IrSnTe (P21/c)

This crystal was modelled from RhSnTe (P21/c) by replacing Rh by Ir.

Structure relaxed by r2SCAN in the program VASP. Also run on that structure: the hybrid HSE06 (VASP). Relaxed separately: PBEsol (VASP) and the machine-learned potential SevenNet-l3i5.

Computing times, on virtual CPUs of a shared AMD EPYC server
Method | k-points | One run
r2SCAN (VASP) | 4×4×4 | 4.7 min on 8 CPUs
PBEsol (VASP) | 4×4×4 | 3.3 min on 2 CPUs
r2SCAN+rVV10 (VASP) | 4×4×4 | 7.2 min on 4 CPUs
mTASK (VASP) | 4×4×4 | 18 min on 4 CPUs
HSE06 (VASP) | 2×2×2 | 7.5 min on 12 CPUs
sX-LDA (VASP) | 2×2×2 | 15 min on 12 CPUs
SevenNet-l3i5 | n/a | under 1 s on 1 CPU
One run is the wall time to compute the 12-atom cell from scratch, at fixed geometry with those k-points, plus any analysis of its bands, orbitals and charges, which differs between methods.

Spin-orbit coupling is left out of the properties listed below, though the crystal holds Ir and Te. Optical values are for the mean permittivity over polarisations, from direct transitions, broadened by 0.1 eV or more, and lack excitons, local fields and phonons. They have a k-mesh of their own (6×6×6), which can leave them a few per cent off. For HSE06 they come from the transitions of r2SCAN, all moved by the difference between the direct gaps, which can jump by a few tenths of an eV where that gap changes its k-point or its bands. The onset of absorption is not the band gap. In tests on known crystals, it was typically 23% too low in PBEsol and 8% too low in r2SCAN, but 9% too high with the hybrid HSE06. In tests on known crystals, the index and extinction at 193 nm were typically 0.1 off, and at times 0.6. A method whose gap is too narrow can find absorption in a crystal that is really transparent at that wavelength.

data_IrSnTe
_symmetry_space_group_name_H-M 'P21/c'
_symmetry_Int_Tables_number 14
_cell_length_a 6.694
_cell_length_b 6.636
_cell_length_c 6.824
_cell_angle_alpha 90
_cell_angle_beta 115.45
_cell_angle_gamma 90
loop_
_atom_site_label
_atom_site_fract_x
_atom_site_fract_y
_atom_site_fract_z
Ir1 0.2347 0.9972 0.2129
Sn1 0.1518 0.349 0.3327
Te1 0.345 0.6271 0.1253

Band gap (eV): r2SCAN gives 0.64, HSE06 gives 0.94, PBEsol gives 0.51
Formation energy (eV/atom): r2SCAN gives −0.415, PBEsol gives −0.380, SevenNet-l3i5 gives −0.359
Volume per atom (Å³): r2SCAN gives 22.81, PBEsol gives 22.30, SevenNet-l3i5 gives 23.67
Onset of strong absorption (10 per μm), in eV: r2SCAN gives 1.31, HSE06 gives 1.52, PBEsol gives 1.14
Reflectance at 589 nm (%): r2SCAN gives 45.7, HSE06 gives 45.8, PBEsol gives 49.6
Refractive index at 589 nm: r2SCAN gives 4.64, HSE06 gives 4.71, PBEsol gives 5.00
Extinction coefficient at 193 nm: r2SCAN gives 2.48, HSE06 gives 2.63, PBEsol gives 2.52
Harmonic-mean electron mass (m_e): r2SCAN gives 0.552

In r2SCAN the gap is indirect; the valence edge is mainly Ir d, Sn p and Te p; the conduction edge is mainly Ir d.

At 0 K, SevenNet-l3i5 finds almost no stiffness against one strain.